Relaxed structures from a DFT study of Si on Y's site in Y2O3 (Ia-3)

They can include metastable forms and reference structures, such as a clean host or a free molecule. Learned potentials proposed many of the starting structures, and made any amorphous part.

A periodic cell (O96SiY63, charge +1), relaxed in r2SCAN:
160
Lattice="-10.6087 -10.6087 0 -10.6087 0 -10.6087 0 -10.6087 -10.6087" pbc="T T T"
O -12.015 -11.982 -20.169
O -14.869 -14.422 -19.839
O -17.307 -17.066 -19.716
Y -13.597 -15.912 -18.571
Y -12.888 -10.608 -18.566
Si -7.97 -10.608 -18.565
Y -15.909 -13.259 -18.218
Y -10.587 -7.948 -18.237
O -9.01 -9.691 -17.598
O -17.287 -14.884 -17.419
O -14.514 -11.645 -17.411
O -14.825 -17.366 -17.308
O -11.631 -12.107 -17.293
O -16.756 -19.448 -17.023
O -19.729 -17.327 -16.966
O -14.416 -14.527 -16.955
O -12.016 -9.235 -16.962
Y -15.922 -21.13 -15.947
Y -13.261 -18.219 -15.921
Y -15.907 -15.916 -15.914
Y -18.566 -13.605 -15.917
Y -13.257 -12.919 -15.914
Y -10.582 -10.64 -15.911
Y -7.901 -8.274 -15.894
O -14.419 -19.849 -14.878
O -12.091 -14.533 -14.866
O -9.075 -11.978 -14.878
O -14.41 -9.228 -14.874
O -17.412 -17.277 -14.842
O -9.571 -9.124 -14.577
O -11.647 -17.41 -14.532
O -16.955 -14.415 -14.547
O -14.852 -12.102 -14.535
O -11.659 -6.798 -14.538
O -14.53 -16.963 -14.42
O -19.846 -14.868 -14.423
O -9.211 -14.852 -14.447
O -11.956 -11.637 -14.435
O -6.684 -9.586 -14.38
Y -15.912 -18.564 -13.596
Y -10.603 -13.262 -13.598
Y -18.23 -15.913 -13.262
Y -12.916 -15.912 -13.261
Y -13.608 -10.603 -13.257
Y -3 -10.615 -13.266
Y -12.921 -5.304 -13.261
Y -8.299 -10.601 -13.24
Y -10.602 -18.563 -12.925
Y -15.911 -13.261 -12.926
Y -5.309 -13.257 -12.914
Y -10.616 -7.959 -12.921
O -11.956 -20.188 -12.088
O -9.211 -16.973 -12.076
O -14.531 -14.863 -12.102
O -6.683 -11.657 -12.088
O -17.292 -11.631 -12.144
O -11.997 -9.563 -12.101
O -9.237 -6.348 -12.1
O -11.647 -14.415 -11.99
O -9.569 -12.102 -11.983
O -14.907 -9.133 -11.974
O -4.244 -9.115 -11.987
O -6.346 -6.801 -11.975
O -11.659 -3.81 -11.985
O -20.179 -12.094 -11.946
O -12.091 -17.293 -11.657
O -17.413 -14.548 -11.681
O -6.797 -14.55 -11.653
O -9.127 -9.226 -11.651
O -14.418 -11.976 -11.644
O -3.801 -11.989 -11.648
O -12.112 -6.688 -11.648
Y -8.002 -18.24 -10.587
Y -15.907 -15.909 -10.608
Y -10.61 -15.897 -10.609
Y -13.261 -13.607 -10.602
Y -18.509 -12.942 -10.628
Y -7.953 -12.918 -10.601
Y -15.922 -10.696 -10.576
Y -10.621 -10.606 -10.601
Y -5.301 -10.607 -10.606
Y -13.291 -8.305 -10.603
Y -2.648 -8.298 -10.608
Y -7.957 -7.612 -10.607
Y -15.915 -5.326 -10.592
Y -10.615 -5.305 -10.612
Y -13.254 -2.993 -10.605
O -9.102 -14.542 -9.558
O -12.112 -11.985 -9.558
O -6.793 -9.228 -9.568
O -14.434 -6.693 -9.552
O -3.808 -6.689 -9.569
O -9.12 -3.89 -9.557
O -16.755 -12.379 -9.501
O -9.575 -17.399 -9.241
O -14.824 -14.459 -9.214
O -6.343 -12.099 -9.226
O -11.68 -9.117 -9.225
O -1.022 -9.11 -9.23
O -9.562 -6.78 -9.228
O -11.972 -14.869 -9.116
O -9.233 -11.652 -9.115
O -14.599 -9.573 -9.11
O -3.906 -9.572 -9.112
O -6.678 -6.333 -9.104
O -11.969 -4.239 -9.102
O -17.738 -9.601 -9.021
O -9.01 -0.916 -8.924
Y -10.61 -13.26 -8.294
Y -5.301 -7.958 -8.305
Y -10.586 -2.66 -8.285
Y -15.929 -7.99 -8.2
Y -8.294 -15.923 -7.953
Y -12.942 -10.608 -7.957
Y -7.612 -10.608 -7.957
Y -8.294 -5.294 -7.961
Y -2.988 -5.305 -7.952
Y -5.321 -2.619 -7.713
Y -10.61 -7.957 -7.62
O -7.128 -1.006 -6.894
O -14.599 -11.645 -6.804
O -9.233 -9.564 -6.8
O -1.36 -6.37 -6.813
O -11.972 -6.347 -6.798
O -6.699 -4.151 -6.806
O -9.562 -14.437 -6.686
O -11.68 -12.1 -6.689
O -6.343 -9.118 -6.688
O -4.261 -6.794 -6.684
O -9.575 -3.818 -6.673
O -12.112 -9.233 -6.356
O -9.102 -6.675 -6.356
O -3.825 -3.915 -6.363
O -6.792 -11.989 -6.346
Y -13.292 -12.911 -5.311
Y -10.621 -10.611 -5.313
Y -5.3 -10.609 -5.309
Y -7.952 -8.299 -5.312
Y -2.646 -7.615 -5.309
Y -10.61 -5.32 -5.305
Y -5.306 -5.281 -5.322
Y -0.006 -5.303 -5.301
Y -8.002 -2.977 -5.328
O -9.126 -11.992 -4.263
O -6.796 -6.667 -4.261
O -1.504 -3.92 -4.266
O -6.369 -3.771 -3.954
O -9.569 -9.115 -3.931
O -4.299 -1.475 -3.939
O -11.997 -11.653 -3.812
O -6.683 -9.56 -3.826
O -3.932 -6.338 -3.824
Y -10.617 -13.258 -2.993
Y -5.309 -7.96 -2.999
Y -8.299 -10.615 -2.674
Y -7.609 -5.304 -2.653
O -3.932 -4.271 -1.481
O -6.369 -6.837 -1.35
O -9.076 -9.238 -1.036
Y -10.582 -10.578 -0.003

A periodic cell (O96SiY63, charge -1), relaxed in r2SCAN:
160
Lattice="-10.6087 -10.6087 0 -10.6087 0 -10.6087 0 -10.6087 -10.6087" pbc="T T T"
O -12.078 -11.983 -20.169
O -14.863 -14.407 -19.843
O -17.3 -16.907 -19.724
Y -13.613 -15.926 -18.575
Y -12.92 -10.607 -18.562
Si -8.199 -10.548 -18.605
Y -15.918 -13.263 -18.223
Y -10.642 -7.92 -18.244
O -9.241 -9.727 -17.54
O -17.302 -14.864 -17.405
O -14.541 -11.647 -17.411
O -14.825 -17.363 -17.32
O -11.677 -12.114 -17.285
O -16.794 -19.487 -17.125
O -19.737 -17.344 -16.971
O -14.433 -14.528 -16.963
O -12.078 -9.228 -16.958
Y -13.274 -18.218 -15.933
Y -15.918 -15.937 -15.942
Y -18.558 -13.603 -15.904
Y -13.285 -12.93 -15.91
Y -10.643 -10.646 -15.876
Y -7.889 -8.3 -15.927
Y -10.6 -5.305 -15.905
O -17.427 -17.287 -14.862
O -12.114 -14.539 -14.87
O -9.143 -12 -14.869
O -14.417 -9.232 -14.894
O -14.387 -19.82 -14.843
O -9.571 -9.13 -14.58
O -11.666 -17.405 -14.539
O -16.946 -14.424 -14.541
O -14.88 -12.1 -14.546
O -11.645 -6.796 -14.538
O -14.545 -16.947 -14.433
O -19.834 -14.866 -14.415
O -9.244 -14.874 -14.408
O -11.995 -11.665 -14.425
O -6.684 -9.564 -14.393
Y -15.91 -18.569 -13.612
Y -10.614 -13.276 -13.599
Y -18.211 -15.91 -13.261
Y -12.932 -15.913 -13.262
Y -13.603 -10.604 -13.257
Y -8.294 -10.619 -13.281
Y -3.003 -10.605 -13.274
Y -12.911 -5.3 -13.261
Y -10.613 -18.548 -12.922
Y -15.905 -13.255 -12.916
Y -5.296 -13.25 -12.931
Y -10.594 -7.959 -12.93
O -11.994 -20.166 -12.094
O -9.244 -16.937 -12.127
O -14.543 -14.879 -12.093
O -17.287 -11.658 -12.137
O -6.681 -11.649 -12.103
O -11.955 -9.569 -12.12
O -9.223 -6.343 -12.105
O -11.665 -14.423 -11.984
O -9.561 -12.112 -11.989
O -14.805 -9.115 -12.021
O -4.269 -9.11 -11.981
O -6.337 -6.791 -11.983
O -11.644 -3.804 -11.985
O -20.175 -12.081 -11.932
O -12.111 -17.287 -11.653
O -17.423 -14.535 -11.658
O -6.791 -14.517 -11.65
O -14.372 -12.004 -11.695
O -9.098 -9.231 -11.674
O -12.08 -6.68 -11.659
O -3.809 -11.977 -11.637
Y -10.641 -21.178 -10.639
Y -7.929 -18.192 -10.635
Y -10.609 -15.905 -10.615
Y -13.269 -13.604 -10.595
Y -18.494 -12.915 -10.591
Y -7.95 -12.916 -10.611
Y -15.899 -10.634 -10.568
Y -10.598 -10.61 -10.618
Y -5.309 -10.606 -10.611
Y -13.256 -8.305 -10.613
Y -2.673 -8.287 -10.611
Y -7.949 -7.608 -10.617
Y -10.599 -5.296 -10.615
Y -5.306 -5.28 -10.586
Y -13.26 -2.99 -10.613
O -17.134 -9.011 -9.932
O -9.11 -14.533 -9.565
O -12.082 -11.992 -9.566
O -6.801 -9.226 -9.564
O -14.407 -6.677 -9.591
O -3.82 -6.685 -9.56
O -9.125 -3.873 -9.548
O -16.798 -12.311 -9.4
O -9.586 -17.398 -9.233
O -14.829 -14.453 -9.209
O -6.346 -12.096 -9.229
O -11.615 -9.111 -9.241
O -1.063 -9.102 -9.232
O -9.559 -6.78 -9.237
O -11.969 -14.874 -9.105
O -9.223 -11.649 -9.116
O -14.475 -9.58 -9.11
O -3.93 -9.565 -9.111
O -6.69 -6.346 -9.115
O -11.983 -4.258 -9.121
O -9.238 -0.914 -8.931
Y -10.6 -13.262 -8.298
Y -15.942 -8.008 -8.338
Y -5.308 -7.949 -8.298
Y -10.642 -2.685 -8.27
Y -8.304 -15.92 -7.961
Y -12.887 -10.606 -7.956
Y -7.611 -10.605 -7.956
Y -8.302 -5.293 -7.952
Y -3.005 -5.284 -7.951
Y -10.599 -7.95 -7.614
Y -5.34 -2.59 -7.597
O -14.491 -11.636 -6.804
O -9.223 -9.563 -6.794
O -11.968 -6.337 -6.811
O -1.373 -6.345 -6.797
O -6.69 -4.287 -6.801
O -9.56 -14.431 -6.674
O -11.62 -12.102 -6.669
O -6.347 -9.113 -6.683
O -4.255 -6.798 -6.682
O -9.583 -3.816 -6.677
O -6.803 -11.984 -6.348
O -12.081 -9.222 -6.346
O -9.109 -6.679 -6.348
O -3.802 -3.92 -6.33
O -6.655 -1.497 -6.132
Y -15.925 -10.578 -5.368
Y -13.263 -12.905 -5.303
Y -10.598 -10.601 -5.293
Y -5.309 -10.604 -5.301
Y -7.948 -8.294 -5.299
Y -2.654 -7.61 -5.301
Y -10.609 -5.31 -5.297
Y -5.301 -5.293 -5.308
Y -7.938 -3.001 -5.297
O -6.79 -6.683 -4.272
O -1.474 -3.921 -4.255
O -9.099 -11.979 -4.234
O -9.559 -9.102 -3.92
O -6.337 -3.832 -3.909
O -4.228 -1.481 -3.913
O -11.965 -11.643 -3.795
O -6.68 -9.556 -3.806
O -3.913 -6.349 -3.811
Y -10.596 -13.249 -2.981
Y -5.293 -7.955 -2.98
Y -7.601 -5.294 -2.659
Y -8.289 -10.591 -2.625
O -3.913 -4.246 -1.499
O -6.333 -6.738 -1.419
O -9.144 -9.211 -1.035
Y -5.301 -5.303 -0.002

A periodic cell (O96SiY63, charge -3), relaxed in r2SCAN:
160
Lattice="-10.6087 -10.6087 0 -10.6087 0 -10.6087 0 -10.6087 -10.6087" pbc="T T T"
Y -21.133 -21.065 -21.112
O -12.088 -11.966 -20.151
O -14.871 -14.406 -19.84
O -17.328 -16.923 -19.692
Si -18.986 -20.753 -18.93
Y -13.619 -15.923 -18.585
Y -12.952 -10.602 -18.571
Y -10.541 -8.03 -18.314
Y -15.929 -13.267 -18.223
O -17.312 -14.855 -17.407
O -14.562 -11.654 -17.414
O -9.229 -9.72 -17.41
O -14.818 -17.353 -17.336
O -11.687 -12.118 -17.29
O -16.707 -19.427 -17.038
O -19.707 -17.336 -16.974
O -14.445 -14.529 -16.963
O -12.09 -9.252 -16.96
Y -15.941 -15.956 -15.959
Y -13.287 -18.217 -15.94
Y -10.617 -15.911 -15.917
Y -18.569 -13.61 -15.908
Y -13.288 -12.925 -15.921
Y -10.621 -10.641 -15.904
Y -7.897 -8.332 -15.945
Y -10.603 -5.334 -15.923
O -12.122 -14.538 -14.885
O -9.138 -12.013 -14.856
O -14.422 -9.238 -14.913
O -14.36 -19.824 -14.814
O -17.437 -17.29 -14.85
O -11.684 -17.391 -14.556
O -14.89 -12.103 -14.555
O -9.576 -9.14 -14.551
O -16.951 -14.427 -14.549
O -11.646 -6.806 -14.533
O -14.561 -16.946 -14.444
O -19.837 -14.865 -14.412
O -9.259 -14.89 -14.406
O -11.995 -11.679 -14.432
O -6.683 -9.579 -14.376
Y -15.921 -18.577 -13.619
Y -10.62 -13.274 -13.611
Y -18.216 -15.912 -13.263
Y -12.952 -15.904 -13.273
Y -13.594 -10.608 -13.279
Y -8.301 -10.621 -13.282
Y -12.915 -5.304 -13.261
Y -2.975 -10.605 -13.242
Y -10.63 -18.546 -12.941
Y -15.922 -13.253 -12.918
Y -5.293 -13.262 -12.925
Y -10.595 -7.965 -12.927
O -11.992 -20.126 -12.082
O -9.262 -16.944 -12.103
O -14.563 -14.879 -12.092
O -17.285 -11.652 -12.145
O -6.688 -11.658 -12.108
O -11.945 -9.579 -12.123
O -14.752 -9.121 -12.054
O -9.228 -6.348 -12.104
O -11.696 -14.398 -12.004
O -9.571 -12.115 -11.989
O -4.296 -9.123 -11.984
O -6.337 -6.795 -11.978
O -11.649 -3.807 -11.981
O -20.163 -12.062 -11.941
O -12.139 -17.263 -11.67
O -17.437 -14.539 -11.672
O -14.366 -12.005 -11.717
O -9.096 -9.233 -11.662
O -12.085 -6.683 -11.658
O -6.8 -14.516 -11.638
O -3.82 -11.979 -11.621
Y -10.624 -15.881 -10.63
Y -13.285 -13.601 -10.596
Y -18.511 -12.895 -10.565
Y -7.955 -12.91 -10.614
Y -15.891 -10.648 -10.572
Y -10.602 -10.61 -10.62
Y -5.323 -10.607 -10.617
Y -13.265 -8.308 -10.614
Y -2.698 -8.277 -10.626
Y -7.954 -7.603 -10.617
Y -15.941 -5.337 -10.606
Y -10.606 -5.293 -10.612
Y -5.325 -5.263 -10.574
Y -13.256 -2.977 -10.599
Y -8.033 -18.289 -10.541
O -16.935 -8.873 -10.169
O -9.125 -14.494 -9.576
O -12.089 -11.987 -9.57
O -6.823 -9.226 -9.568
O -14.412 -6.683 -9.588
O -3.846 -6.682 -9.562
O -9.12 -3.903 -9.562
O -16.727 -12.391 -9.455
O -9.656 -17.269 -9.22
O -14.813 -14.475 -9.2
O -6.356 -12.097 -9.228
O -11.612 -9.111 -9.243
O -1.204 -9.069 -9.22
O -9.568 -6.788 -9.238
O -11.981 -14.851 -9.11
O -9.229 -11.637 -9.116
O -14.462 -9.598 -9.103
O -3.985 -9.575 -9.11
O -6.705 -6.348 -9.115
O -11.981 -4.254 -9.125
O -9.213 -1.007 -8.976
Y -15.972 -8.045 -8.351
Y -10.606 -13.257 -8.303
Y -5.319 -7.948 -8.305
Y -10.616 -2.643 -8.287
Y -8.331 -15.908 -7.97
Y -12.885 -10.609 -7.953
Y -7.615 -10.606 -7.958
Y -8.312 -5.291 -7.952
Y -2.988 -5.304 -7.946
Y -10.604 -7.952 -7.616
Y -5.343 -2.588 -7.589
O -14.473 -11.642 -6.797
O -9.228 -9.566 -6.808
O -1.365 -6.351 -6.794
O -11.971 -6.339 -6.822
O -6.691 -4.309 -6.801
O -9.576 -14.423 -6.673
O -11.62 -12.105 -6.67
O -6.356 -9.114 -6.691
O -4.261 -6.811 -6.686
O -9.582 -3.816 -6.681
O -9.118 -6.682 -6.351
O -6.816 -11.983 -6.348
O -12.086 -9.22 -6.349
O -3.797 -3.933 -6.323
O -6.559 -1.568 -6.035
Y -15.91 -10.583 -5.355
Y -13.258 -12.917 -5.293
Y -10.601 -10.604 -5.299
Y -5.314 -10.599 -5.302
Y -7.953 -8.295 -5.302
Y -2.635 -7.622 -5.326
Y -5.298 -5.307 -5.301
Y -7.928 -3.007 -5.289
O -9.108 -11.984 -4.254
O -6.799 -6.691 -4.278
O -1.473 -3.929 -4.248
O -9.579 -9.093 -3.963
O -6.336 -3.86 -3.889
O -4.196 -1.494 -3.886
O -11.956 -11.643 -3.796
O -6.684 -9.557 -3.82
O -3.912 -6.36 -3.809
Y -10.59 -13.239 -2.962
Y -5.305 -7.96 -2.956
Y -8.296 -10.599 -2.64
Y -7.613 -5.317 -2.635
O -3.915 -4.254 -1.489
O -6.336 -6.713 -1.437
O -9.137 -9.192 -1.164

A periodic cell (O96SiY63, charge -2, atomic moments summing to 0.5 μB), relaxed in r2SCAN:
160
Lattice="-10.6087 -10.6087 0 -10.6087 0 -10.6087 0 -10.6087 -10.6087" pbc="T T T"
O -12.08 -11.969 -20.166
O -14.874 -14.412 -19.842
O -17.322 -16.927 -19.7
Si -19.133 -20.737 -18.942
Y -13.62 -15.925 -18.578
Y -12.944 -10.605 -18.57
Y -10.606 -7.965 -18.286
Y -15.929 -13.268 -18.226
O -17.313 -14.861 -17.406
O -14.558 -11.655 -17.415
O -9.254 -9.746 -17.434
O -14.832 -17.37 -17.325
O -11.691 -12.117 -17.286
O -16.795 -19.511 -17.145
O -19.732 -17.348 -16.975
O -14.446 -14.534 -16.963
O -12.092 -9.239 -16.962
Y -15.935 -15.948 -15.952
Y -7.901 -8.331 -15.95
Y -13.281 -18.223 -15.936
Y -10.614 -15.918 -15.91
Y -18.568 -13.61 -15.905
Y -13.293 -12.934 -15.917
Y -10.645 -10.648 -15.88
Y -10.607 -5.322 -15.915
O -17.437 -17.297 -14.867
O -12.124 -14.545 -14.881
O -9.149 -12.012 -14.858
O -14.424 -9.238 -14.905
O -14.386 -19.826 -14.839
O -14.89 -12.106 -14.553
O -9.574 -9.136 -14.565
O -11.681 -17.401 -14.55
O -16.952 -14.431 -14.544
O -11.65 -6.803 -14.538
O -14.558 -16.949 -14.441
O -19.84 -14.87 -14.415
O -9.256 -14.89 -14.403
O -12.004 -11.683 -14.426
O -6.687 -9.572 -14.4
Y -15.92 -18.575 -13.623
Y -10.621 -13.282 -13.604
Y -18.217 -15.913 -13.265
Y -12.949 -15.912 -13.271
Y -13.6 -10.608 -13.273
Y -8.301 -10.625 -13.286
Y -2.996 -10.608 -13.264
Y -12.917 -5.306 -13.259
Y -10.625 -18.548 -12.936
Y -15.918 -13.257 -12.921
Y -5.301 -13.264 -12.929
Y -10.596 -7.962 -12.932
O -11.996 -20.151 -12.088
O -9.257 -16.953 -12.103
O -14.558 -14.882 -12.097
O -17.285 -11.659 -12.139
O -6.688 -11.657 -12.109
O -11.95 -9.575 -12.125
O -9.228 -6.344 -12.106
O -11.69 -14.412 -11.997
O -9.57 -12.116 -11.99
O -14.772 -9.121 -12.042
O -4.289 -9.12 -11.99
O -6.342 -6.793 -11.989
O -11.651 -3.806 -11.982
O -20.174 -12.067 -11.927
O -12.132 -17.274 -11.667
O -17.434 -14.533 -11.659
O -14.368 -12.012 -11.715
O -9.098 -9.234 -11.673
O -12.081 -6.682 -11.658
O -6.8 -14.524 -11.642
O -3.818 -11.982 -11.632
Y -10.589 -21.109 -10.577
Y -8.001 -18.28 -10.551
Y -10.62 -15.891 -10.628
Y -13.28 -13.606 -10.598
Y -18.502 -12.894 -10.569
Y -7.957 -12.917 -10.615
Y -15.872 -10.648 -10.578
Y -10.602 -10.611 -10.621
Y -5.322 -10.608 -10.617
Y -13.258 -8.308 -10.618
Y -2.696 -8.279 -10.626
Y -7.956 -7.606 -10.62
Y -10.604 -5.292 -10.613
Y -5.32 -5.276 -10.587
Y -13.262 -2.986 -10.604
O -16.99 -8.947 -10.058
O -9.122 -14.511 -9.57
O -12.087 -11.992 -9.572
O -6.819 -9.227 -9.568
O -14.408 -6.68 -9.59
O -3.84 -6.682 -9.564
O -9.123 -3.886 -9.556
O -16.789 -12.293 -9.393
O -9.646 -17.306 -9.223
O -14.84 -14.456 -9.211
O -6.356 -12.099 -9.231
O -11.611 -9.112 -9.245
O -1.163 -9.076 -9.229
O -9.567 -6.784 -9.239
O -11.985 -14.862 -9.111
O -9.23 -11.646 -9.117
O -14.455 -9.591 -9.107
O -3.969 -9.57 -9.114
O -6.703 -6.347 -9.12
O -11.986 -4.256 -9.118
O -9.225 -0.983 -8.938
Y -15.942 -8.024 -8.351
Y -10.608 -13.264 -8.303
Y -5.321 -7.949 -8.301
Y -10.632 -2.664 -8.272
Y -8.326 -15.917 -7.966
Y -12.881 -10.612 -7.956
Y -7.619 -10.607 -7.958
Y -8.311 -5.292 -7.952
Y -3.005 -5.292 -7.952
Y -10.604 -7.952 -7.616
Y -5.348 -2.586 -7.592
O -14.481 -11.641 -6.805
O -9.229 -9.566 -6.802
O -1.374 -6.351 -6.803
O -11.976 -6.342 -6.815
O -6.695 -4.299 -6.802
O -9.572 -14.43 -6.673
O -11.619 -12.107 -6.671
O -6.355 -9.117 -6.687
O -4.263 -6.805 -6.685
O -9.589 -3.821 -6.677
O -9.116 -6.684 -6.351
O -6.816 -11.987 -6.348
O -12.084 -9.224 -6.348
O -3.804 -3.93 -6.327
O -6.607 -1.537 -6.093
Y -15.926 -10.589 -5.373
Y -13.262 -12.913 -5.301
Y -10.601 -10.606 -5.297
Y -5.316 -10.605 -5.303
Y -7.954 -8.295 -5.302
Y -2.651 -7.616 -5.313
Y -5.309 -5.302 -5.303
Y -7.936 -3 -5.296
O -6.799 -6.692 -4.269
O -9.108 -11.986 -4.242
O -1.475 -3.926 -4.25
O -9.573 -9.1 -3.948
O -6.346 -3.85 -3.898
O -4.216 -1.493 -3.903
O -11.963 -11.646 -3.795
O -6.684 -9.561 -3.814
O -3.921 -6.359 -3.807
Y -10.595 -13.246 -2.968
Y -5.307 -7.961 -2.96
Y -8.294 -10.6 -2.637
Y -7.615 -5.318 -2.637
O -3.921 -4.257 -1.49
O -6.354 -6.745 -1.413
O -9.142 -9.204 -1.126
Y -5.33 -5.33 0.001

A periodic cell (O96SiY63, atomic moments summing to 0.5 μB), relaxed in r2SCAN:
160
Lattice="-10.6087 -10.6087 0 -10.6087 0 -10.6087 0 -10.6087 -10.6087" pbc="T T T"
Y -15.919 -15.921 -21.202
O -12.038 -11.987 -20.152
O -14.867 -14.41 -19.831
O -17.311 -17.067 -19.734
Y -13.61 -15.917 -18.567
Y -12.904 -10.61 -18.551
Si -8.001 -10.637 -18.517
Y -15.917 -13.264 -18.212
Y -10.589 -7.949 -18.24
O -9.043 -9.721 -17.546
O -17.299 -14.892 -17.423
O -14.523 -11.656 -17.412
O -14.835 -17.374 -17.315
O -11.637 -12.109 -17.285
O -16.748 -19.438 -16.998
O -19.732 -17.337 -16.961
O -14.429 -14.534 -16.946
O -12.029 -9.237 -16.95
Y -15.93 -21.131 -15.939
Y -13.276 -18.222 -15.922
Y -15.923 -15.929 -15.921
Y -18.573 -13.605 -15.905
Y -13.265 -12.925 -15.911
Y -10.596 -10.639 -15.896
Y -7.908 -8.28 -15.886
O -14.426 -19.853 -14.871
O -12.1 -14.539 -14.863
O -9.082 -11.979 -14.867
O -14.425 -9.235 -14.883
O -17.426 -17.283 -14.833
O -9.574 -9.123 -14.564
O -11.666 -17.411 -14.535
O -9.221 -14.841 -14.457
O -16.96 -14.428 -14.549
O -14.856 -12.11 -14.545
O -11.666 -6.798 -14.533
O -14.543 -16.963 -14.42
O -19.854 -14.868 -14.414
O -11.958 -11.651 -14.43
O -6.692 -9.592 -14.37
Y -15.919 -18.565 -13.594
Y -10.611 -13.269 -13.592
Y -18.235 -15.913 -13.257
Y -12.924 -15.916 -13.256
Y -13.604 -10.604 -13.25
Y -3.01 -10.615 -13.261
Y -12.936 -5.306 -13.258
Y -8.308 -10.603 -13.232
Y -10.621 -18.567 -12.915
Y -15.907 -13.265 -12.926
Y -5.317 -13.251 -12.91
Y -10.62 -7.958 -12.917
O -17.312 -11.714 -12.176
O -11.993 -20.196 -12.076
O -9.205 -16.981 -12.102
O -14.533 -14.878 -12.094
O -6.689 -11.645 -12.08
O -11.968 -9.572 -12.099
O -9.24 -6.348 -12.095
O -11.651 -14.424 -11.986
O -9.575 -12.104 -11.977
O -14.801 -9.117 -12.01
O -4.26 -9.114 -11.98
O -6.349 -6.808 -11.97
O -11.661 -3.808 -11.981
O -20.19 -12.086 -11.922
O -12.101 -17.296 -11.651
O -17.416 -14.57 -11.667
O -14.432 -11.975 -11.668
O -6.802 -14.513 -11.649
O -3.81 -11.984 -11.641
O -9.124 -9.223 -11.642
O -12.107 -6.683 -11.647
Y -7.924 -18.294 -10.654
Y -10.609 -21.183 -10.604
Y -10.597 -15.923 -10.605
Y -13.276 -13.594 -10.61
Y -18.508 -12.952 -10.627
Y -7.96 -12.914 -10.594
Y -16.013 -10.602 -10.623
Y -10.623 -10.607 -10.594
Y -5.308 -10.607 -10.596
Y -13.292 -8.299 -10.604
Y -2.658 -8.301 -10.6
Y -7.962 -7.608 -10.601
Y -10.619 -5.302 -10.61
Y -5.301 -5.302 -10.604
Y -13.259 -2.99 -10.602
O -9.107 -14.545 -9.557
O -12.117 -11.985 -9.555
O -6.8 -9.226 -9.564
O -14.433 -6.682 -9.554
O -3.815 -6.691 -9.562
O -9.127 -3.896 -9.55
O -16.787 -12.338 -9.492
O -9.575 -17.42 -9.241
O -14.834 -14.452 -9.216
O -6.349 -12.098 -9.22
O -11.684 -9.123 -9.217
O -1.046 -9.116 -9.213
O -9.572 -6.785 -9.225
O -11.975 -14.873 -9.119
O -9.24 -11.656 -9.103
O -14.613 -9.568 -9.123
O -3.918 -9.571 -9.103
O -6.685 -6.336 -9.096
O -11.978 -4.247 -9.102
O -17.765 -9.624 -8.918
O -9.041 -0.938 -8.883
Y -10.619 -13.267 -8.291
Y -5.306 -7.956 -8.297
Y -10.601 -2.667 -8.279
Y -15.953 -8.004 -8.215
Y -8.304 -15.945 -7.969
Y -12.959 -10.61 -7.963
Y -7.617 -10.609 -7.95
Y -8.303 -5.298 -7.957
Y -2.993 -5.301 -7.953
Y -5.332 -2.605 -7.731
Y -10.619 -7.963 -7.612
O -14.613 -11.642 -6.797
O -9.242 -9.568 -6.795
O -11.981 -6.351 -6.797
O -1.367 -6.37 -6.809
O -6.703 -4.15 -6.814
O -7.16 -1.039 -6.842
O -9.569 -14.442 -6.681
O -11.69 -12.102 -6.683
O -6.35 -9.119 -6.695
O -4.267 -6.789 -6.68
O -9.585 -3.821 -6.673
O -12.123 -9.239 -6.351
O -9.114 -6.677 -6.356
O -3.826 -3.916 -6.362
O -6.803 -11.996 -6.348
Y -13.3 -12.916 -5.306
Y -10.617 -10.612 -5.297
Y -5.305 -10.611 -5.305
Y -7.957 -8.302 -5.307
Y -2.664 -7.617 -5.294
Y -10.618 -5.323 -5.3
Y -5.31 -5.283 -5.31
Y -0.011 -5.307 -5.298
Y -8.008 -2.968 -5.339
O -6.81 -6.666 -4.268
O -1.505 -3.921 -4.26
O -9.123 -11.983 -4.241
O -6.374 -3.753 -3.962
O -6.694 -9.575 -3.864
O -9.576 -9.106 -3.923
O -4.302 -1.473 -3.934
O -12.003 -11.653 -3.806
O -3.945 -6.341 -3.814
Y -10.612 -13.246 -2.981
Y -5.35 -7.991 -2.945
Y -7.606 -5.286 -2.654
Y -8.275 -10.569 -2.616
O -3.932 -4.252 -1.479
O -6.342 -6.712 -1.393
O -9.185 -9.221 -1.02
